Relaxed structures: NbSnS3Se

In NbSnS3Se, a fraction x of the S atoms was replaced by Te. Every composition used one cell of 12 atoms with 6 of these sites, and the atoms and the lattice relaxed.

NbSnS3Se (Pm), relaxed in r2SCAN+D3(BJ):
{"group": "Pm", "cell": {"a": 5.869, "b": 3.566, "c": 6.55, "beta": 91.34}, "sites": [["Nb", "1a", 0.9675, 0, 0.9913], ["S", "1a", 0.7577, 0, 0.6759], ["S", "1b", 0.2301, 0.5, 0.8548], ["S", "1b", 0.7558, 0.5, 0.1628], ["Se", "1a", 0.268, 0, 0.3094], ["Sn", "1b", 0.0209, 0.5, 0.5059]]}

NbSnS3Se (Pm), relaxed in rVV10:
{"group": "Pm", "cell": {"a": 5.828, "b": 3.638, "c": 6.72, "beta": 91.83}, "sites": [["Nb", "1a", 0.9585, 0, 0.9885], ["S", "1a", 0.7495, 0, 0.6807], ["S", "1b", 0.2316, 0.5, 0.862], ["S", "1b", 0.7519, 0.5, 0.157], ["Se", "1a", 0.2768, 0, 0.3043], ["Sn", "1b", 0.0317, 0.5, 0.5077]]}

NbSnTeS2Se (Cm), relaxed in rVV10:
{"group": "Cm", "cell": {"a": 12.466, "b": 7.559, "c": 9.277, "beta": 131.66}, "sites": [["Nb", "4b", 0.2371, 0.2514, 0.0181], ["S", "2a", 0.0623, 0.5, 0.8519], ["S", "2a", 0.4166, 0, 0.1382], ["S", "4b", 0.2832, 0.2627, 0.3016], ["Se", "4b", 0.2305, 0.2562, 0.7046], ["Sn", "2a", 0.0054, 0.5, 0.4963], ["Sn", "2a", 0.0384, 0, 0.5117], ["Te", "2a", 0.0106, 0, 0.809], ["Te", "2a", 0.4651, 0.5, 0.1446]]}

NbSnTe2SSe (Pm), relaxed in r2SCAN+D3(BJ):
{"group": "Pm", "cell": {"a": 6.461, "b": 3.668, "c": 6.941, "beta": 92.7}, "sites": [["Nb", "1a", 0.9785, 0, 0.0084], ["S", "1a", 0.7922, 0, 0.2942], ["Se", "1a", 0.2271, 0, 0.714], ["Sn", "1b", 0.0118, 0.5, 0.4987], ["Te", "1b", 0.2764, 0.5, 0.1684], ["Te", "1b", 0.714, 0.5, 0.8164]]}

NbSnTe2SSe (Pm), relaxed in rVV10:
{"group": "Pm", "cell": {"a": 6.36, "b": 3.779, "c": 7.136, "beta": 92.26}, "sites": [["Nb", "1a", 0.9715, 0, 0.0124], ["S", "1a", 0.7823, 0, 0.2865], ["Se", "1a", 0.2358, 0, 0.7185], ["Sn", "1b", 0.0217, 0.5, 0.5014], ["Te", "1b", 0.2807, 0.5, 0.1616], ["Te", "1b", 0.708, 0.5, 0.8197]]}

Nb2Sn2Te5SSe2 (Cm), relaxed in r2SCAN+D3(BJ):
{"group": "Cm", "cell": {"a": 13.06, "b": 7.394, "c": 9.6, "beta": 132.61}, "sites": [["Nb", "2a", 0.4869, 0, 0.9907], ["Nb", "2a", 0.4997, 0.5, 0.0066], ["S", "2a", 0.2535, 0, 0.7007], ["Se", "2a", 0.2632, 0.5, 0.2924], ["Se", "2a", 0.2658, 0, 0.3005], ["Sn", "4b", 0.2562, 0.2529, 0.4965], ["Te", "2a", 0.2153, 0.5, 0.6951], ["Te", "4b", 0.0555, 0.2462, 0.841], ["Te", "4b", 0.4461, 0.2497, 0.1694]]}

Nb2Sn2Te5SSe2 (Cm), relaxed in rVV10:
{"group": "Cm", "cell": {"a": 12.715, "b": 7.633, "c": 9.661, "beta": 130.95}, "sites": [["Nb", "2a", 0.4913, 0.5, 0.9943], ["Nb", "2a", 0.4948, 0, 0.0142], ["S", "2a", 0.0361, 0.5, 0.2847], ["Se", "2a", 0.4753, 0.5, 0.708], ["Se", "2a", 0.4779, 0, 0.71], ["Sn", "4b", 0.2668, 0.2454, 0.5073], ["Te", "2a", 0.0145, 0, 0.3011], ["Te", "4b", 0.2142, 0.2477, 0.1536], ["Te", "4b", 0.2741, 0.2512, 0.833]]}

NbSnTe3Se (Pm), relaxed in r2SCAN+D3(BJ):
{"group": "Pm", "cell": {"a": 6.48, "b": 3.75, "c": 7.237, "beta": 91.51}, "sites": [["Nb", "1a", 0.0193, 0, 0.0144], ["Se", "1a", 0.2392, 0, 0.3094], ["Sn", "1b", 0.9983, 0.5, 0.4871], ["Te", "1a", 0.7442, 0, 0.6998], ["Te", "1b", 0.2651, 0.5, 0.8377], ["Te", "1b", 0.7339, 0.5, 0.1516]]}

NbSnTe3Se (Pm), relaxed in rVV10:
{"group": "Pm", "cell": {"a": 6.351, "b": 3.84, "c": 7.484, "beta": 91.99}, "sites": [["Nb", "1a", 0.0201, 0, 0.0184], ["Se", "1a", 0.2528, 0, 0.3008], ["Sn", "1b", 0.9976, 0.5, 0.4856], ["Te", "1a", 0.735, 0, 0.7049], ["Te", "1b", 0.268, 0.5, 0.8423], ["Te", "1b", 0.7264, 0.5, 0.148]]}
